Relaxed structures: NbAuAg

In NbAuAg, every Ag atom was replaced by Li or Pd. Each began in the structure of NbAuAg, and the atoms and the lattice relaxed within its symmetry.

NbAuAg (Cmme), relaxed in PBEsol:
{"group": "Cmme", "cell": {"a": 3.919, "b": 4.059, "c": 12.805}, "sites": [["Ag", "4g", 0, 0.25, 0.5813], ["Au", "4g", 0, 0.25, 0.2518], ["Nb", "4g", 0, 0.25, 0.9118]]}

NbAuAg (Cmme), relaxed in HISS:
{"group": "Cmme", "cell": {"a": 3.857, "b": 4.172, "c": 13.057}, "sites": [["Ag", "4g", 0, 0.25, 0.5834], ["Au", "4g", 0, 0.25, 0.249], ["Nb", "4g", 0, 0.25, 0.9141]]}

NbAuAg (Cmme), relaxed in HSE06:
{"group": "Cmme", "cell": {"a": 3.876, "b": 4.168, "c": 13.037}, "sites": [["Ag", "4g", 0, 0.25, 0.5832], ["Au", "4g", 0, 0.25, 0.249], ["Nb", "4g", 0, 0.25, 0.9139]]}

NbAuLi (Cmme), relaxed in PBEsol:
{"group": "Cmme", "cell": {"a": 3.898, "b": 4.047, "c": 12.548}, "sites": [["Au", "4g", 0, 0.25, 0.261], ["Li", "4g", 0, 0.25, 0.5945], ["Nb", "4g", 0, 0.25, 0.9099]]}

NbAuLi (Cmme), relaxed in HISS:
{"group": "Cmme", "cell": {"a": 3.923, "b": 4.057, "c": 12.792}, "sites": [["Au", "4g", 0, 0.25, 0.2583], ["Li", "4g", 0, 0.25, 0.5975], ["Nb", "4g", 0, 0.25, 0.912]]}

NbAuLi (Cmme), relaxed in HSE06:
{"group": "Cmme", "cell": {"a": 3.93, "b": 4.062, "c": 12.7}, "sites": [["Au", "4g", 0, 0.25, 0.26], ["Li", "4g", 0, 0.25, 0.596], ["Nb", "4g", 0, 0.25, 0.9113]]}

NbAuPd (started in Cmme), relaxed in PBEsol (doubtful: it relaxed to a cell whose proportions differ from the given one's by over 8%):
{"group": "P4/nmm", "origin": 2, "cell": {"a": 2.809, "c": 12.363}, "sites": [["Au", "2c", 0.25, 0.25, 0.7392], ["Nb", "2c", 0.25, 0.25, 0.0916], ["Pd", "2c", 0.25, 0.25, 0.4235]]}

NbAuPd (Cmme), relaxed in HISS:
{"group": "Cmme", "cell": {"a": 4.019, "b": 4.026, "c": 12.308}, "sites": [["Au", "4g", 0, 0.25, 0.2612], ["Nb", "4g", 0, 0.25, 0.9088], ["Pd", "4g", 0, 0.25, 0.5777]]}

NbAuLi (Cmme), held on the lattice of NbAuAg, relaxed in r2SCAN:
{"group": "Cmme", "cell": {"a": 3.837, "b": 4.201, "c": 13.033}, "sites": [["Au", "4g", 0, 0.25, 0.2547], ["Li", "4g", 0, 0.25, 0.6033], ["Nb", "4g", 0, 0.25, 0.9132]]}

NbAuLi (Cmme), held on the lattice of NbAuAg, relaxed in PBEsol:
{"group": "Cmme", "cell": {"a": 3.918, "b": 4.06, "c": 12.804}, "sites": [["Au", "4g", 0, 0.25, 0.2557], ["Li", "4g", 0, 0.25, 0.6005], ["Nb", "4g", 0, 0.25, 0.9118]]}

NbAuLi (Cmme), held on the lattice of NbAuAg, relaxed in HISS:
{"group": "Cmme", "cell": {"a": 3.856, "b": 4.175, "c": 13.054}, "sites": [["Au", "4g", 0, 0.25, 0.2529], ["Li", "4g", 0, 0.25, 0.6032], ["Nb", "4g", 0, 0.25, 0.914]]}

NbAuLi (Cmme), held on the lattice of NbAuAg, relaxed in HSE06:
{"group": "Cmme", "cell": {"a": 3.876, "b": 4.168, "c": 13.038}, "sites": [["Au", "4g", 0, 0.25, 0.2533], ["Li", "4g", 0, 0.25, 0.6033], ["Nb", "4g", 0, 0.25, 0.9138]]}
